Relaxed structures: CdZnS2

The amount of In in CdZnS2 was varied, by putting it in place of one Cd atom in cells of 32 and 16 atoms. In each cell the atoms and the lattice relaxed.

In substituting for Cd in CdZnS2 (P-4m2), 12.5% In, relaxed in r2SCAN (VASP):
{"group": "I-42m", "cell": {"a": 11.24, "c": 11.46}, "sites": [["Cd", "2a", 0, 0, 0], ["Cd", "4c", 0, 0.5, 0], ["Cd", "8i", 0.2488, 0.2488, 0.9992], ["In", "2b", 0, 0, 0.5], ["S", "8i", 0.1249, 0.1249, 0.1384], ["S", "8i", 0.1256, 0.1256, 0.6389], ["S", "16j", 0.1248, 0.3749, 0.8619], ["Zn", "16j", 0.0017, 0.2517, 0.2487]]}

In substituting for Cd in CdZnS2 (P-4m2), 12.5% In, relaxed in PBE (VASP):
{"group": "I-42m", "cell": {"a": 11.369, "c": 11.539}, "sites": [["Cd", "2a", 0, 0, 0], ["Cd", "4c", 0, 0.5, 0], ["Cd", "8i", 0.2487, 0.2487, 0.9989], ["In", "2b", 0, 0, 0.5], ["S", "8i", 0.1249, 0.1249, 0.1379], ["S", "8i", 0.1251, 0.1251, 0.6378], ["S", "16j", 0.1246, 0.3747, 0.8622], ["Zn", "16j", 0.002, 0.2516, 0.2488]]}

In substituting for Cd in CdZnS2 (P-4m2), 25% In, relaxed in r2SCAN (VASP):
{"group": "I-4m2", "cell": {"a": 7.954, "c": 11.566}, "sites": [["Cd", "2b", 0, 0, 0.5], ["Cd", "4f", 0, 0.5, 0.001], ["In", "2a", 0, 0, 0], ["S", "8i", 0, 0.2498, 0.3619], ["S", "8i", 0, 0.2548, 0.8591], ["Zn", "8h", 0.249, 0.251, 0.25]]}

In substituting for Cd in CdZnS2 (P-4m2), 25% In, relaxed in PBE (VASP):
{"group": "I-4m2", "cell": {"a": 8.05, "c": 11.631}, "sites": [["Cd", "2b", 0, 0, 0.5], ["Cd", "4f", 0, 0.5, 0.0011], ["In", "2a", 0, 0, 0], ["S", "8i", 0, 0.2498, 0.3624], ["S", "8i", 0, 0.2543, 0.8599], ["Zn", "8h", 0.2486, 0.2514, 0.25]]}
